Relaxed structures: Y4InN5

Films of Y4InN5 with (010) faces were cut to different thicknesses. Each has the bulk's composition, and bare surfaces. The in-plane lattice was held at the bulk's, and all atoms relaxed.

The (010) surface of Y4InN5 (Immm), 4.8 Å film, relaxed in PBEsol (GPAW):
20
Lattice="16.8895 0 0 0 3.4124 0 0 0 15.4195" pbc="T T F"
N 0 0 6.261
Y 1.695 1.706 6.385
Y 15.195 1.706 6.385
N 3.417 0 6.583
N 13.473 0 6.583
Y 5.151 1.706 6.597
Y 11.739 1.706 6.597
N 6.813 0 6.758
N 10.076 0 6.758
In 8.445 1.706 6.869
In 0 0 8.551
N 1.631 1.706 8.661
N 15.258 1.706 8.661
Y 3.294 0 8.823
Y 13.596 0 8.823
N 5.028 1.706 8.836
N 11.861 1.706 8.836
Y 6.75 0 9.035
Y 10.14 0 9.035
N 8.445 1.706 9.158

The (010) surface of Y4InN5 (Immm), 7.3 Å film, relaxed in PBEsol (GPAW):
30
Lattice="16.8895 0 0 0 3.4124 0 0 0 17.839" pbc="T T F"
N 6.786 0 6.533
N 10.103 0 6.533
Y 5.134 1.706 6.52
Y 11.756 1.706 6.52
N 0 0 6.599
N 3.413 0 6.593
N 13.477 0 6.593
Y 1.692 1.706 6.61
In 8.445 1.706 6.599
Y 15.198 1.706 6.61
In 0 0 8.92
Y 3.423 0 8.92
Y 6.818 0 8.92
Y 10.071 0 8.92
Y 13.466 0 8.92
N 1.743 1.706 8.92
N 5.131 1.706 8.92
N 8.445 1.706 8.92
N 11.759 1.706 8.92
N 15.146 1.706 8.92
N 0 0 11.24
N 3.413 0 11.246
N 13.477 0 11.246
Y 1.692 1.706 11.229
In 8.445 1.706 11.24
Y 15.198 1.706 11.229
N 6.786 0 11.306
N 10.103 0 11.306
Y 5.134 1.706 11.319
Y 11.756 1.706 11.319

The (010) surface of Y4InN5 (Immm), 9.7 Å film, relaxed in PBEsol (GPAW):
40
Lattice="16.8895 0 0 0 3.4124 0 0 0 20.2586" pbc="T T F"
N 0 0 6.496
Y 1.703 1.706 6.53
Y 15.186 1.706 6.53
N 3.425 0 6.582
N 6.809 0 6.63
N 10.08 0 6.63
N 13.464 0 6.582
Y 5.153 1.706 6.555
Y 11.736 1.706 6.555
In 8.445 1.706 6.706
In 0 0 8.801
N 1.721 1.706 8.833
N 15.168 1.706 8.833
Y 3.383 0 8.891
Y 13.506 0 8.891
N 5.1 1.706 8.9
N 11.789 1.706 8.9
Y 6.804 0 9.007
Y 10.085 0 9.007
N 8.445 1.706 9.071
N 0 0 11.187
Y 1.641 1.706 11.251
Y 15.249 1.706 11.251
N 3.344 0 11.358
N 6.724 0 11.426
N 10.166 0 11.426
N 13.545 0 11.358
Y 5.061 1.706 11.367
Y 11.828 1.706 11.367
In 8.445 1.706 11.457
In 0 0 13.553
N 1.635 1.706 13.628
N 15.254 1.706 13.628
Y 3.292 0 13.703
Y 6.742 0 13.729
Y 10.148 0 13.729
Y 13.598 0 13.703
N 5.019 1.706 13.677
N 11.87 1.706 13.677
N 8.445 1.706 13.763
